Relaxed structures: ZnTe

In ZnTe, one Te atom in 12 was replaced by I or Bi. All runs used one cell of 24 atoms, in which the atoms and the lattice relaxed.

ZnTe (P6422), relaxed in SCAN (VASP):
{"group": "P6_422", "cell": {"a": 4.296, "c": 9.61}, "sites": [["Te", "3d", 0, 0.5, "5/6"], ["Zn", "3c", 0, 0.5, "1/3"]]}

ZnTe (P6422), relaxed in vdW-DF (SIESTA):
{"group": "P6_422", "cell": {"a": 4.454, "c": 10.199}, "sites": [["Te", "3d", 0, 0.5, "5/6"], ["Zn", "3c", 0, 0.5, "1/3"]]}

I substituting for Te in ZnTe (P6422), 1 in 12, relaxed in PBEsol (GPAW):
{"group": "C222", "cell": {"a": 8.489, "b": 14.609, "c": 9.812}, "sites": [["I", "2b", 0, 0.5, 0], ["Te", "2a", 0, 0, 0], ["Te", "4k", 0.25, 0.25, 0.9943], ["Te", "8l", 0.1246, 0.1266, 0.3336], ["Te", "8l", 0.1298, 0.3777, 0.667], ["Zn", "2c", 0, 0.5, 0.5], ["Zn", "2d", 0, 0, 0.5], ["Zn", "4k", 0.25, 0.25, 0.5035], ["Zn", "8l", 0.1194, 0.3565, 0.1805], ["Zn", "8l", 0.1218, 0.1235, 0.8323]]}

I substituting for Te in ZnTe (P6422), 1 in 12, relaxed in vdW-DF (SIESTA):
{"group": "C222", "cell": {"a": 8.946, "b": 15.445, "c": 10.367}, "sites": [["I", "2b", 0, 0.5, 0], ["Te", "2a", 0, 0, 0], ["Te", "4k", 0.25, 0.25, 0.9966], ["Te", "8l", 0.1244, 0.1263, 0.3352], ["Te", "8l", 0.1298, 0.377, 0.6666], ["Zn", "2c", 0, 0.5, 0.5], ["Zn", "2d", 0, 0, 0.5], ["Zn", "4k", 0.25, 0.25, 0.5032], ["Zn", "8l", 0.1207, 0.3581, 0.1809], ["Zn", "8l", 0.123, 0.1232, 0.8335]]}

Bi substituting for Te in ZnTe (P6422), 1 in 12, relaxed in PBEsol (GPAW):
{"group": "C222", "cell": {"a": 8.54, "b": 14.844, "c": 9.498}, "sites": [["Bi", "2b", 0, 0.5, 0], ["Te", "2a", 0, 0, 0], ["Te", "4k", 0.25, 0.25, 0.0006], ["Te", "8l", 0.1224, 0.1262, 0.3349], ["Te", "8l", 0.1228, 0.3752, 0.6672], ["Zn", "2c", 0, 0.5, 0.5], ["Zn", "2d", 0, 0, 0.5], ["Zn", "4k", 0.25, 0.25, 0.5028], ["Zn", "8l", 0.1277, 0.1249, 0.8339], ["Zn", "8l", 0.1318, 0.3775, 0.1661]]}

Bi substituting for Te in ZnTe (P6422), 1 in 12, relaxed in SCAN (VASP):
{"group": "C222", "cell": {"a": 8.616, "b": 14.938, "c": 9.55}, "sites": [["Bi", "2b", 0, 0.5, 0], ["Te", "2a", 0, 0, 0], ["Te", "4k", 0.25, 0.25, 0], ["Te", "8l", 0.1231, 0.3753, 0.6673], ["Te", "8l", 0.1232, 0.1259, 0.3348], ["Zn", "2c", 0, 0.5, 0.5], ["Zn", "2d", 0, 0, 0.5], ["Zn", "4k", 0.25, 0.25, 0.5027], ["Zn", "8l", 0.1268, 0.1248, 0.8335], ["Zn", "8l", 0.1317, 0.3781, 0.165]]}

Bi substituting for Te in ZnTe (P6422), 1 in 12, relaxed in vdW-DF (SIESTA):
{"group": "C222", "cell": {"a": 8.939, "b": 15.519, "c": 10.179}, "sites": [["Bi", "2b", 0, 0.5, 0], ["Te", "2a", 0, 0, 0], ["Te", "4k", 0.25, 0.25, 0.9993], ["Te", "8l", 0.1228, 0.126, 0.3348], ["Te", "8l", 0.1238, 0.3753, 0.6665], ["Zn", "2c", 0, 0.5, 0.5], ["Zn", "2d", 0, 0, 0.5], ["Zn", "4k", 0.25, 0.25, 0.5025], ["Zn", "8l", 0.1263, 0.1258, 0.8326], ["Zn", "8l", 0.132, 0.3786, 0.1657]]}
